Relaxed structures: Ga3PAsSb

A uniaxial stress strained Ga3PAsSb along [0001]. Positive strain is tensile. The atoms and the rest of the lattice relaxed, so that the only stress is the imposed one.

Ga3PAsSb (P3m1), relaxed in r2SCAN (VASP):
{"group": "P3m1", "cell": {"a": 4.07, "c": 39.928}, "sites": [["As", "1b", "1/3", "2/3", 0.4026], ["As", "1b", "1/3", "2/3", 0.6425], ["As", "1b", "1/3", "2/3", 0.8924], ["As", "1c", "2/3", "1/3", 0.484], ["Ga", "1a", 0, 0, 0.0041], ["Ga", "1a", 0, 0, 0.2495], ["Ga", "1a", 0, 0, 0.504], ["Ga", "1a", 0, 0, 0.7394], ["Ga", "1b", "1/3", "2/3", 0.0808], ["Ga", "1b", "1/3", "2/3", 0.3415], ["Ga", "1b", "1/3", "2/3", 0.581], ["Ga", "1b", "1/3", "2/3", 0.8312], ["Ga", "1c", "2/3", "1/3", 0.1728], ["Ga", "1c", "2/3", "1/3", 0.4225], ["Ga", "1c", "2/3", "1/3", 0.6624], ["Ga", "1c", "2/3", "1/3", 0.9123], ["P", "1a", 0, 0, 0.063], ["P", "1a", 0, 0, 0.5632], ["P", "1c", "2/3", "1/3", 0.2317], ["P", "1c", "2/3", "1/3", 0.7217], ["Sb", "1a", 0, 0, 0.3159], ["Sb", "1a", 0, 0, 0.8058], ["Sb", "1b", "1/3", "2/3", 0.1472], ["Sb", "1c", "2/3", "1/3", 0.9785]]}

Ga3PAsSb (P3m1), relaxed in PBEsol (VASP):
{"group": "P3m1", "cell": {"a": 4.06, "c": 39.817}, "sites": [["As", "1b", "1/3", "2/3", 0.4027], ["As", "1b", "1/3", "2/3", 0.6426], ["As", "1b", "1/3", "2/3", 0.8924], ["As", "1c", "2/3", "1/3", 0.4842], ["Ga", "1a", 0, 0, 0.0045], ["Ga", "1a", 0, 0, 0.249], ["Ga", "1a", 0, 0, 0.5042], ["Ga", "1a", 0, 0, 0.7389], ["Ga", "1b", "1/3", "2/3", 0.0805], ["Ga", "1b", "1/3", "2/3", 0.3415], ["Ga", "1b", "1/3", "2/3", 0.581], ["Ga", "1b", "1/3", "2/3", 0.8311], ["Ga", "1c", "2/3", "1/3", 0.1729], ["Ga", "1c", "2/3", "1/3", 0.4227], ["Ga", "1c", "2/3", "1/3", 0.6624], ["Ga", "1c", "2/3", "1/3", 0.9123], ["P", "1a", 0, 0, 0.0633], ["P", "1a", 0, 0, 0.5635], ["P", "1c", "2/3", "1/3", 0.2318], ["P", "1c", "2/3", "1/3", 0.7218], ["Sb", "1a", 0, 0, 0.3155], ["Sb", "1a", 0, 0, 0.8054], ["Sb", "1b", "1/3", "2/3", 0.1469], ["Sb", "1c", "2/3", "1/3", 0.9786]]}

Ga3PAsSb (P3m1), -2% uniaxial strain along [0001], relaxed in r2SCAN (VASP):
{"group": "P3m1", "cell": {"a": 4.085, "c": 39.136}, "sites": [["As", "1b", "1/3", "2/3", 0.4029], ["As", "1b", "1/3", "2/3", 0.6427], ["As", "1b", "1/3", "2/3", 0.8926], ["As", "1c", "2/3", "1/3", 0.4842], ["Ga", "1a", 0, 0, 0.0039], ["Ga", "1a", 0, 0, 0.2494], ["Ga", "1a", 0, 0, 0.5036], ["Ga", "1a", 0, 0, 0.739], ["Ga", "1b", "1/3", "2/3", 0.0807], ["Ga", "1b", "1/3", "2/3", 0.3412], ["Ga", "1b", "1/3", "2/3", 0.5806], ["Ga", "1b", "1/3", "2/3", 0.8308], ["Ga", "1c", "2/3", "1/3", 0.1727], ["Ga", "1c", "2/3", "1/3", 0.4222], ["Ga", "1c", "2/3", "1/3", 0.662], ["Ga", "1c", "2/3", "1/3", 0.912], ["P", "1a", 0, 0, 0.0635], ["P", "1a", 0, 0, 0.5634], ["P", "1c", "2/3", "1/3", 0.2322], ["P", "1c", "2/3", "1/3", 0.7218], ["Sb", "1a", 0, 0, 0.3162], ["Sb", "1a", 0, 0, 0.8059], ["Sb", "1b", "1/3", "2/3", 0.1476], ["Sb", "1c", "2/3", "1/3", 0.9788]]}

Ga3PAsSb (P3m1), -2% uniaxial strain along [0001], relaxed in PBEsol (VASP):
{"group": "P3m1", "cell": {"a": 4.078, "c": 39.02}, "sites": [["As", "1b", "1/3", "2/3", 0.4032], ["As", "1b", "1/3", "2/3", 0.6429], ["As", "1b", "1/3", "2/3", 0.8926], ["As", "1c", "2/3", "1/3", 0.4846], ["Ga", "1a", 0, 0, 0.0042], ["Ga", "1a", 0, 0, 0.2488], ["Ga", "1a", 0, 0, 0.504], ["Ga", "1a", 0, 0, 0.7385], ["Ga", "1b", "1/3", "2/3", 0.0803], ["Ga", "1b", "1/3", "2/3", 0.3413], ["Ga", "1b", "1/3", "2/3", 0.5806], ["Ga", "1b", "1/3", "2/3", 0.8307], ["Ga", "1c", "2/3", "1/3", 0.1727], ["Ga", "1c", "2/3", "1/3", 0.4225], ["Ga", "1c", "2/3", "1/3", 0.6619], ["Ga", "1c", "2/3", "1/3", 0.9119], ["P", "1a", 0, 0, 0.0637], ["P", "1a", 0, 0, 0.5639], ["P", "1c", "2/3", "1/3", 0.2323], ["P", "1c", "2/3", "1/3", 0.7219], ["Sb", "1a", 0, 0, 0.3159], ["Sb", "1a", 0, 0, 0.8055], ["Sb", "1b", "1/3", "2/3", 0.1473], ["Sb", "1c", "2/3", "1/3", 0.9787]]}

Ga3PAsSb (P3m1), -1% uniaxial strain along [0001], relaxed in r2SCAN (VASP):
{"group": "P3m1", "cell": {"a": 4.077, "c": 39.535}, "sites": [["As", "1b", "1/3", "2/3", 0.4027], ["As", "1b", "1/3", "2/3", 0.6426], ["As", "1b", "1/3", "2/3", 0.8926], ["As", "1c", "2/3", "1/3", 0.484], ["Ga", "1a", 0, 0, 0.0041], ["Ga", "1a", 0, 0, 0.2494], ["Ga", "1a", 0, 0, 0.5038], ["Ga", "1a", 0, 0, 0.7392], ["Ga", "1b", "1/3", "2/3", 0.0807], ["Ga", "1b", "1/3", "2/3", 0.3413], ["Ga", "1b", "1/3", "2/3", 0.5808], ["Ga", "1b", "1/3", "2/3", 0.8311], ["Ga", "1c", "2/3", "1/3", 0.1727], ["Ga", "1c", "2/3", "1/3", 0.4223], ["Ga", "1c", "2/3", "1/3", 0.6622], ["Ga", "1c", "2/3", "1/3", 0.9122], ["P", "1a", 0, 0, 0.0633], ["P", "1a", 0, 0, 0.5633], ["P", "1c", "2/3", "1/3", 0.2319], ["P", "1c", "2/3", "1/3", 0.7218], ["Sb", "1a", 0, 0, 0.316], ["Sb", "1a", 0, 0, 0.8059], ["Sb", "1b", "1/3", "2/3", 0.1473], ["Sb", "1c", "2/3", "1/3", 0.9787]]}

Ga3PAsSb (P3m1), -1% uniaxial strain along [0001], relaxed in PBEsol (VASP):
{"group": "P3m1", "cell": {"a": 4.069, "c": 39.419}, "sites": [["As", "1b", "1/3", "2/3", 0.4029], ["As", "1b", "1/3", "2/3", 0.6428], ["As", "1b", "1/3", "2/3", 0.8925], ["As", "1c", "2/3", "1/3", 0.4844], ["Ga", "1a", 0, 0, 0.0043], ["Ga", "1a", 0, 0, 0.249], ["Ga", "1a", 0, 0, 0.5041], ["Ga", "1a", 0, 0, 0.7387], ["Ga", "1b", "1/3", "2/3", 0.0804], ["Ga", "1b", "1/3", "2/3", 0.3415], ["Ga", "1b", "1/3", "2/3", 0.5808], ["Ga", "1b", "1/3", "2/3", 0.8309], ["Ga", "1c", "2/3", "1/3", 0.1729], ["Ga", "1c", "2/3", "1/3", 0.4226], ["Ga", "1c", "2/3", "1/3", 0.6622], ["Ga", "1c", "2/3", "1/3", 0.9121], ["P", "1a", 0, 0, 0.0635], ["P", "1a", 0, 0, 0.5637], ["P", "1c", "2/3", "1/3", 0.2321], ["P", "1c", "2/3", "1/3", 0.7219], ["Sb", "1a", 0, 0, 0.3157], ["Sb", "1a", 0, 0, 0.8055], ["Sb", "1b", "1/3", "2/3", 0.1471], ["Sb", "1c", "2/3", "1/3", 0.9786]]}

Ga3PAsSb (P3m1), +1% uniaxial strain along [0001], relaxed in r2SCAN (VASP):
{"group": "P3m1", "cell": {"a": 4.062, "c": 40.334}, "sites": [["As", "1b", "1/3", "2/3", 0.4026], ["As", "1b", "1/3", "2/3", 0.6423], ["As", "1b", "1/3", "2/3", 0.8921], ["As", "1c", "2/3", "1/3", 0.4839], ["Ga", "1a", 0, 0, 0.0042], ["Ga", "1a", 0, 0, 0.2498], ["Ga", "1a", 0, 0, 0.5041], ["Ga", "1a", 0, 0, 0.7394], ["Ga", "1b", "1/3", "2/3", 0.0809], ["Ga", "1b", "1/3", "2/3", 0.3418], ["Ga", "1b", "1/3", "2/3", 0.5811], ["Ga", "1b", "1/3", "2/3", 0.8311], ["Ga", "1c", "2/3", "1/3", 0.1731], ["Ga", "1c", "2/3", "1/3", 0.4227], ["Ga", "1c", "2/3", "1/3", 0.6625], ["Ga", "1c", "2/3", "1/3", 0.9122], ["P", "1a", 0, 0, 0.0629], ["P", "1a", 0, 0, 0.5631], ["P", "1c", "2/3", "1/3", 0.2317], ["P", "1c", "2/3", "1/3", 0.7214], ["Sb", "1a", 0, 0, 0.316], ["Sb", "1a", 0, 0, 0.8055], ["Sb", "1b", "1/3", "2/3", 0.1472], ["Sb", "1c", "2/3", "1/3", 0.9783]]}

Ga3PAsSb (P3m1), +1% uniaxial strain along [0001], relaxed in PBEsol (VASP):
{"group": "P3m1", "cell": {"a": 4.053, "c": 40.215}, "sites": [["As", "1b", "1/3", "2/3", 0.4025], ["As", "1b", "1/3", "2/3", 0.6425], ["As", "1b", "1/3", "2/3", 0.8924], ["As", "1c", "2/3", "1/3", 0.484], ["Ga", "1a", 0, 0, 0.0047], ["Ga", "1a", 0, 0, 0.2491], ["Ga", "1a", 0, 0, 0.5043], ["Ga", "1a", 0, 0, 0.7391], ["Ga", "1b", "1/3", "2/3", 0.0807], ["Ga", "1b", "1/3", "2/3", 0.3416], ["Ga", "1b", "1/3", "2/3", 0.5811], ["Ga", "1b", "1/3", "2/3", 0.8314], ["Ga", "1c", "2/3", "1/3", 0.1731], ["Ga", "1c", "2/3", "1/3", 0.4227], ["Ga", "1c", "2/3", "1/3", 0.6626], ["Ga", "1c", "2/3", "1/3", 0.9125], ["P", "1a", 0, 0, 0.0632], ["P", "1a", 0, 0, 0.5633], ["P", "1c", "2/3", "1/3", 0.2317], ["P", "1c", "2/3", "1/3", 0.7217], ["Sb", "1a", 0, 0, 0.3153], ["Sb", "1a", 0, 0, 0.8054], ["Sb", "1b", "1/3", "2/3", 0.1468], ["Sb", "1c", "2/3", "1/3", 0.9785]]}

Ga3PAsSb (P3m1), +2% uniaxial strain along [0001], relaxed in r2SCAN (VASP):
{"group": "P3m1", "cell": {"a": 4.056, "c": 40.733}, "sites": [["As", "1b", "1/3", "2/3", 0.4024], ["As", "1b", "1/3", "2/3", 0.6423], ["As", "1b", "1/3", "2/3", 0.8921], ["As", "1c", "2/3", "1/3", 0.4838], ["Ga", "1a", 0, 0, 0.0044], ["Ga", "1a", 0, 0, 0.2498], ["Ga", "1a", 0, 0, 0.5042], ["Ga", "1a", 0, 0, 0.7396], ["Ga", "1b", "1/3", "2/3", 0.081], ["Ga", "1b", "1/3", "2/3", 0.3418], ["Ga", "1b", "1/3", "2/3", 0.5812], ["Ga", "1b", "1/3", "2/3", 0.8313], ["Ga", "1c", "2/3", "1/3", 0.1731], ["Ga", "1c", "2/3", "1/3", 0.4228], ["Ga", "1c", "2/3", "1/3", 0.6626], ["Ga", "1c", "2/3", "1/3", 0.9125], ["P", "1a", 0, 0, 0.0628], ["P", "1a", 0, 0, 0.5629], ["P", "1c", "2/3", "1/3", 0.2315], ["P", "1c", "2/3", "1/3", 0.7213], ["Sb", "1a", 0, 0, 0.3158], ["Sb", "1a", 0, 0, 0.8056], ["Sb", "1b", "1/3", "2/3", 0.147], ["Sb", "1c", "2/3", "1/3", 0.9784]]}

Ga3PAsSb (P3m1), +2% uniaxial strain along [0001], relaxed in PBEsol (VASP):
{"group": "P3m1", "cell": {"a": 4.046, "c": 40.613}, "sites": [["As", "1b", "1/3", "2/3", 0.4024], ["As", "1b", "1/3", "2/3", 0.6423], ["As", "1b", "1/3", "2/3", 0.8922], ["As", "1c", "2/3", "1/3", 0.4839], ["Ga", "1a", 0, 0, 0.0049], ["Ga", "1a", 0, 0, 0.2492], ["Ga", "1a", 0, 0, 0.5044], ["Ga", "1a", 0, 0, 0.7391], ["Ga", "1b", "1/3", "2/3", 0.0808], ["Ga", "1b", "1/3", "2/3", 0.3417], ["Ga", "1b", "1/3", "2/3", 0.5811], ["Ga", "1b", "1/3", "2/3", 0.8315], ["Ga", "1c", "2/3", "1/3", 0.1733], ["Ga", "1c", "2/3", "1/3", 0.4228], ["Ga", "1c", "2/3", "1/3", 0.6626], ["Ga", "1c", "2/3", "1/3", 0.9126], ["P", "1a", 0, 0, 0.0631], ["P", "1a", 0, 0, 0.5631], ["P", "1c", "2/3", "1/3", 0.2316], ["P", "1c", "2/3", "1/3", 0.7215], ["Sb", "1a", 0, 0, 0.3153], ["Sb", "1a", 0, 0, 0.8053], ["Sb", "1b", "1/3", "2/3", 0.1468], ["Sb", "1c", "2/3", "1/3", 0.9785]]}

Ga3PAsSb (P3m1), +2% uniaxial strain along [0001], other dimensions held, relaxed in r2SCAN (VASP):
{"group": "P3m1", "cell": {"a": 4.07, "c": 40.733}, "sites": [["As", "1b", "1/3", "2/3", 0.4025], ["As", "1b", "1/3", "2/3", 0.6423], ["As", "1b", "1/3", "2/3", 0.892], ["As", "1c", "2/3", "1/3", 0.4839], ["Ga", "1a", 0, 0, 0.0042], ["Ga", "1a", 0, 0, 0.2498], ["Ga", "1a", 0, 0, 0.5042], ["Ga", "1a", 0, 0, 0.7395], ["Ga", "1b", "1/3", "2/3", 0.081], ["Ga", "1b", "1/3", "2/3", 0.3418], ["Ga", "1b", "1/3", "2/3", 0.5812], ["Ga", "1b", "1/3", "2/3", 0.8312], ["Ga", "1c", "2/3", "1/3", 0.1731], ["Ga", "1c", "2/3", "1/3", 0.4228], ["Ga", "1c", "2/3", "1/3", 0.6626], ["Ga", "1c", "2/3", "1/3", 0.9123], ["P", "1a", 0, 0, 0.0627], ["P", "1a", 0, 0, 0.563], ["P", "1c", "2/3", "1/3", 0.2315], ["P", "1c", "2/3", "1/3", 0.7213], ["Sb", "1a", 0, 0, 0.3159], ["Sb", "1a", 0, 0, 0.8056], ["Sb", "1b", "1/3", "2/3", 0.1471], ["Sb", "1c", "2/3", "1/3", 0.9783]]}

Ga3PAsSb (P3m1), +2% uniaxial strain along [0001], other dimensions held, relaxed in PBEsol (VASP):
{"group": "P3m1", "cell": {"a": 4.06, "c": 40.613}, "sites": [["As", "1b", "1/3", "2/3", 0.4024], ["As", "1b", "1/3", "2/3", 0.6423], ["As", "1b", "1/3", "2/3", 0.8923], ["As", "1c", "2/3", "1/3", 0.4839], ["Ga", "1a", 0, 0, 0.0048], ["Ga", "1a", 0, 0, 0.2492], ["Ga", "1a", 0, 0, 0.5044], ["Ga", "1a", 0, 0, 0.7392], ["Ga", "1b", "1/3", "2/3", 0.0808], ["Ga", "1b", "1/3", "2/3", 0.3417], ["Ga", "1b", "1/3", "2/3", 0.5811], ["Ga", "1b", "1/3", "2/3", 0.8314], ["Ga", "1c", "2/3", "1/3", 0.1732], ["Ga", "1c", "2/3", "1/3", 0.4228], ["Ga", "1c", "2/3", "1/3", 0.6626], ["Ga", "1c", "2/3", "1/3", 0.9126], ["P", "1a", 0, 0, 0.0631], ["P", "1a", 0, 0, 0.5631], ["P", "1c", "2/3", "1/3", 0.2316], ["P", "1c", "2/3", "1/3", 0.7215], ["Sb", "1a", 0, 0, 0.3153], ["Sb", "1a", 0, 0, 0.8054], ["Sb", "1b", "1/3", "2/3", 0.1469], ["Sb", "1c", "2/3", "1/3", 0.9785]]}
